Crystal record: Ni3Fe2Co3 (Pm)

Ni3Fe2Co3 was modelled from Mn3Fe5 (Pmm2) by replacing 60% of the Fe by Co in an ordered pattern, then replacing Mn by Ni.

How was it computed?
PBEsol: plane-wave DFT, gave the structure
SevenNet-l3i5: machine-learned potential, relaxed for itself

Computing times, on virtual CPUs of a shared AMD EPYC server
Method | k-points | One run
PBEsol | 8×6×4 | 1.8 min on 4 CPUs
SevenNet-l3i5 | n/a | under 1 s on 1 CPU
One run is the wall time to compute the 16-atom cell from scratch, at fixed geometry with those k-points, plus any analysis of its bands, orbitals and charges, which differs between methods.

To within 0.02 Å, the relaxed crystal has the higher symmetry Pmm2. In a test of crystals so near a higher symmetry, about one in twenty had stopped over 1 meV per atom short of its minimum. The spins were started antiparallel, and another order may lie lower. A review of the runs doubts the formation energy and volume per atom from PBEsol, as the run may have ended in a false, metastable or unconverged electronic or spin state.

Where are the atoms?
data_Ni3Fe2Co3
_symmetry_space_group_name_H-M 'Pm'
_symmetry_Int_Tables_number 6
_cell_length_a 4.908
_cell_length_b 3.964
_cell_length_c 8.488
_cell_angle_alpha 90
_cell_angle_beta 90.01
_cell_angle_gamma 90
loop_
_atom_site_label
_atom_site_fract_x
_atom_site_fract_y
_atom_site_fract_z
Ni1 0 0 0.9974
Ni2 0 0.5 0.1665
Ni3 0.7496 0 0.2503
Fe1 0.0001 0 0.5
Fe2 0.9999 0.5 0.6636
Co1 0.7526 0 0.7467
Co2 0.7473 0.5 0.4195
Co3 0.7504 0.5 0.9143
Ni4 0.5 0 0.9978
Ni5 0.5 0.5 0.1665
Ni6 0.2504 0 0.2503
Fe3 0.5001 0 0.5004
Fe4 0.4999 0.5 0.6664
Co4 0.2473 0 0.7467
Co5 0.2527 0.5 0.4195
Co6 0.2496 0.5 0.9143

What is known of its stability?
In PBEsol it is unstable against its elements.

What does the calculation predict?
Property | Method and value
Formation energy (eV/atom) | SevenNet-l3i5 gives −0.014
Volume per atom (Å³) | SevenNet-l3i5 gives 10.60

r2SCAN in a DFT program has no result, as its electronic state failed the program's own checks. The hybrid HSE06 in a DFT program has no result, as its electronic state failed the program's own checks.